Relaxed structures: Hg8S6TeSe

In Hg8S6TeSe, every Hg atom was replaced by Zn, Cd or Pb. Each began in the structure of Hg8S6TeSe, and the atoms and the lattice relaxed within its symmetry.

Zn8S6TeSe (Pm), relaxed in r2SCAN (VASP):
{"group": "Pm", "cell": {"a": 6.389, "b": 7.783, "c": 6.735, "beta": 90.01}, "sites": [["S", "1a", 0.8879, 0, 0.8215], ["S", "1b", 0.3876, 0.5, 0.1712], ["S", "2c", 0.3888, 0.2558, 0.6672], ["S", "2c", 0.8876, 0.2533, 0.3364], ["Se", "1b", 0.8895, 0.5, 0.8361], ["Te", "1a", 0.3835, 0, 0.1641], ["Zn", "1a", 0.5225, 0, 0.8017], ["Zn", "1a", 0.9753, 0, 0.162], ["Zn", "1b", 0.0212, 0.5, 0.1791], ["Zn", "1b", 0.5038, 0.5, 0.842], ["Zn", "2c", 0.0212, 0.2445, 0.661], ["Zn", "2c", 0.5227, 0.2687, 0.3466]]}

Zn8S6TeSe (Pm), relaxed in PBEsol (VASP):
{"group": "Pm", "cell": {"a": 6.353, "b": 7.744, "c": 6.7, "beta": 90.04}, "sites": [["S", "1a", 0.8879, 0, 0.8222], ["S", "1b", 0.3869, 0.5, 0.1704], ["S", "2c", 0.3887, 0.2558, 0.6671], ["S", "2c", 0.8878, 0.253, 0.3365], ["Se", "1b", 0.8897, 0.5, 0.8358], ["Te", "1a", 0.3845, 0, 0.1641], ["Zn", "1a", 0.5222, 0, 0.8013], ["Zn", "1a", 0.9766, 0, 0.1624], ["Zn", "1b", 0.0199, 0.5, 0.1795], ["Zn", "1b", 0.5041, 0.5, 0.8417], ["Zn", "2c", 0.021, 0.2439, 0.6614], ["Zn", "2c", 0.5227, 0.2695, 0.3464]]}

Cd8S6TeSe (Pm), relaxed in r2SCAN (VASP):
{"group": "Pm", "cell": {"a": 6.914, "b": 8.49, "c": 7.349, "beta": 90.04}, "sites": [["Cd", "1a", 0.5199, 0, 0.8034], ["Cd", "1a", 0.9766, 0, 0.1623], ["Cd", "1b", 0.0177, 0.5, 0.1776], ["Cd", "1b", 0.5049, 0.5, 0.8419], ["Cd", "2c", 0.0199, 0.2452, 0.6628], ["Cd", "2c", 0.5213, 0.2667, 0.3447], ["S", "1a", 0.8889, 0, 0.8228], ["S", "1b", 0.3874, 0.5, 0.17], ["S", "2c", 0.3899, 0.2559, 0.6674], ["S", "2c", 0.8896, 0.2526, 0.3366], ["Se", "1b", 0.8906, 0.5, 0.8358], ["Te", "1a", 0.3848, 0, 0.1633]]}

Cd8S6TeSe (Pm), relaxed in PBEsol (VASP):
{"group": "Pm", "cell": {"a": 6.856, "b": 8.415, "c": 7.282, "beta": 90.04}, "sites": [["Cd", "1a", 0.52, 0, 0.8039], ["Cd", "1a", 0.9766, 0, 0.1622], ["Cd", "1b", 0.0178, 0.5, 0.1778], ["Cd", "1b", 0.505, 0.5, 0.8418], ["Cd", "2c", 0.02, 0.2449, 0.6625], ["Cd", "2c", 0.5213, 0.2667, 0.3448], ["S", "1a", 0.8888, 0, 0.8229], ["S", "1b", 0.3873, 0.5, 0.1699], ["S", "2c", 0.3898, 0.2558, 0.6676], ["S", "2c", 0.8895, 0.2525, 0.3364], ["Se", "1b", 0.8907, 0.5, 0.8355], ["Te", "1a", 0.3845, 0, 0.1635]]}

Cd8S6TeSe (Pm), held on the lattice of Hg8S6TeSe, relaxed in r2SCAN (VASP):
{"group": "Pm", "cell": {"a": 6.998, "b": 8.538, "c": 7.411, "beta": 90.08}, "sites": [["Cd", "1a", 0.5206, 0, 0.804], ["Cd", "1a", 0.9783, 0, 0.1626], ["Cd", "1b", 0.0183, 0.5, 0.1777], ["Cd", "1b", 0.505, 0.5, 0.8414], ["Cd", "2c", 0.02, 0.2452, 0.6628], ["Cd", "2c", 0.5216, 0.2667, 0.3446], ["S", "1a", 0.8884, 0, 0.8233], ["S", "1b", 0.3871, 0.5, 0.1697], ["S", "2c", 0.3893, 0.2557, 0.6667], ["S", "2c", 0.8888, 0.2527, 0.337], ["Se", "1b", 0.89, 0.5, 0.8363], ["Te", "1a", 0.3847, 0, 0.1629]]}

Cd8S6TeSe (Pm), held on the lattice of Hg8S6TeSe, relaxed in PBEsol (VASP):
{"group": "Pm", "cell": {"a": 6.933, "b": 8.469, "c": 7.351, "beta": 90.07}, "sites": [["Cd", "1a", 0.5206, 0, 0.8044], ["Cd", "1a", 0.9782, 0, 0.1626], ["Cd", "1b", 0.0182, 0.5, 0.1779], ["Cd", "1b", 0.5049, 0.5, 0.8413], ["Cd", "2c", 0.02, 0.245, 0.6625], ["Cd", "2c", 0.5214, 0.2667, 0.3447], ["S", "1a", 0.8886, 0, 0.8236], ["S", "1b", 0.3872, 0.5, 0.1695], ["S", "2c", 0.3894, 0.2555, 0.6668], ["S", "2c", 0.8888, 0.2526, 0.3368], ["Se", "1b", 0.8902, 0.5, 0.8361], ["Te", "1a", 0.3847, 0, 0.1631]]}
